Relaxed structures: TaAs

Films of TaAs were cut with (10-10) or (11-20) faces. Each has the bulk's composition, and bare surfaces. The in-plane lattice was held at the bulk's, and all atoms relaxed.

TaAs (P63/mmc), relaxed in r2SCAN:
{"group": "P6_3/mmc", "cell": {"a": 3.379, "c": 6.99}, "sites": [["As", "2c", "1/3", "2/3", 0.25], ["Ta", "2a", 0, 0, 0]]}

TaAs (P63/mmc), relaxed in r2SCAN+D3(BJ)-ATM:
{"group": "P6_3/mmc", "cell": {"a": 3.366, "c": 6.98}, "sites": [["As", "2c", "1/3", "2/3", 0.25], ["Ta", "2a", 0, 0, 0]]}

The (10-10) surface of TaAs (P63/mmc), 11.6 Å film, relaxed in r2SCAN:
16
Lattice="3.3792 0 0 0 6.9898 0 0 0 23.5976" pbc="T T F"
As 0 1.747 6.328
Ta 1.69 0.153 7.576
Ta 1.69 3.342 7.576
As 0 5.242 8.183
As 1.69 1.747 9.486
Ta 0 3.559 10.286
Ta 0 6.926 10.286
As 1.69 5.242 11.344
As 0 1.747 12.254
Ta 1.69 0.064 13.311
Ta 1.69 3.431 13.311
As 0 5.242 14.112
As 1.69 1.747 15.415
Ta 0 3.648 16.022
Ta 0 6.837 16.022
As 1.69 5.242 17.269

The (10-10) surface of TaAs (P63/mmc), 11.6 Å film, relaxed in PBEsol:
16
Lattice="3.337 0 0 0 7.0192 0 0 0 23.5976" pbc="T T F"
As 0 1.755 6.399
Ta 1.668 0.142 7.613
Ta 1.668 3.368 7.613
As 0 5.264 8.252
As 1.668 1.755 9.503
Ta 0 3.57 10.322
Ta 0 6.958 10.322
As 1.668 5.264 11.356
As 0 1.755 12.241
Ta 1.668 0.061 13.275
Ta 1.668 3.449 13.275
As 0 5.264 14.095
As 1.668 1.755 15.345
Ta 0 3.651 15.984
Ta 0 6.877 15.984
As 1.668 5.264 17.199

The (10-10) surface of TaAs (P63/mmc), 11.6 Å film, relaxed in r2SCAN+D3(BJ)-ATM:
16
Lattice="3.3657 0 0 0 6.9797 0 0 0 23.5976" pbc="T T F"
As 0 1.745 6.341
Ta 1.683 0.15 7.588
Ta 1.683 3.34 7.588
As 0 5.235 8.2
As 1.683 1.745 9.495
Ta 0 3.553 10.295
Ta 0 6.917 10.295
As 1.683 5.235 11.347
As 0 1.745 12.25
Ta 1.683 0.063 13.302
Ta 1.683 3.427 13.302
As 0 5.235 14.103
As 1.683 1.745 15.398
Ta 0 3.64 16.01
Ta 0 6.83 16.01
As 1.683 5.235 17.257

The (11-20) surface of TaAs (P63/mmc), 10.0 Å film, relaxed in r2SCAN:
24
Lattice="6.9898 0 0 0 5.853 0 0 0 21.3434" pbc="T T F"
As 5.242 1.1 6.223
As 1.747 4.753 6.223
Ta 0 2.927 6.849
Ta 3.495 2.927 6.849
Ta 0 0 8.034
Ta 3.495 0 8.034
As 1.747 1.869 8.21
As 5.242 3.984 8.21
As 5.242 0.966 9.78
As 1.747 4.887 9.78
Ta 0 2.927 9.867
Ta 3.495 2.927 9.867
Ta 0 0 11.477
Ta 3.495 0 11.477
As 1.747 1.96 11.563
As 5.242 3.893 11.563
As 5.242 1.057 13.133
As 1.747 4.796 13.133
Ta 0 2.927 13.31
Ta 3.495 2.927 13.31
Ta 0 0 14.495
Ta 3.495 0 14.495
As 1.747 1.826 15.121
As 5.242 4.027 15.121

The (11-20) surface of TaAs (P63/mmc), 10.0 Å film, relaxed in PBEsol:
24
Lattice="7.0192 0 0 0 5.7798 0 0 0 21.3434" pbc="T T F"
As 5.264 1.065 6.3
As 1.755 4.715 6.3
Ta 0 2.89 6.86
Ta 3.51 2.89 6.86
Ta 0 0 8.076
Ta 3.51 0 8.076
As 1.755 1.863 8.234
As 5.264 3.917 8.234
As 5.264 0.955 9.788
As 1.755 4.825 9.788
Ta 0 2.89 9.891
Ta 3.51 2.89 9.891
Ta 0 0 11.453
Ta 3.51 0 11.453
As 1.755 1.935 11.555
As 5.264 3.845 11.555
As 5.264 1.027 13.109
As 1.755 4.752 13.109
Ta 0 2.89 13.267
Ta 3.51 2.89 13.267
Ta 0 0 14.484
Ta 3.51 0 14.484
As 1.755 1.825 15.044
As 5.264 3.955 15.044

The (11-20) surface of TaAs (P63/mmc), 10.0 Å film, relaxed in r2SCAN+D3(BJ)-ATM:
24
Lattice="6.9797 0 0 0 5.8296 0 0 0 21.3434" pbc="T T F"
As 5.235 1.088 6.234
As 1.745 4.742 6.234
Ta 0 2.915 6.852
Ta 3.49 2.915 6.852
Ta 0 0 8.045
Ta 3.49 0 8.045
As 1.745 1.865 8.219
As 5.235 3.964 8.219
As 5.235 0.962 9.784
As 1.745 4.868 9.784
Ta 0 2.915 9.871
Ta 3.49 2.915 9.871
Ta 0 0 11.472
Ta 3.49 0 11.472
As 1.745 1.953 11.56
As 5.235 3.877 11.56
As 5.235 1.05 13.125
As 1.745 4.78 13.125
Ta 0 2.915 13.299
Ta 3.49 2.915 13.299
Ta 0 0 14.491
Ta 3.49 0 14.491
As 1.745 1.827 15.11
As 5.235 4.003 15.11
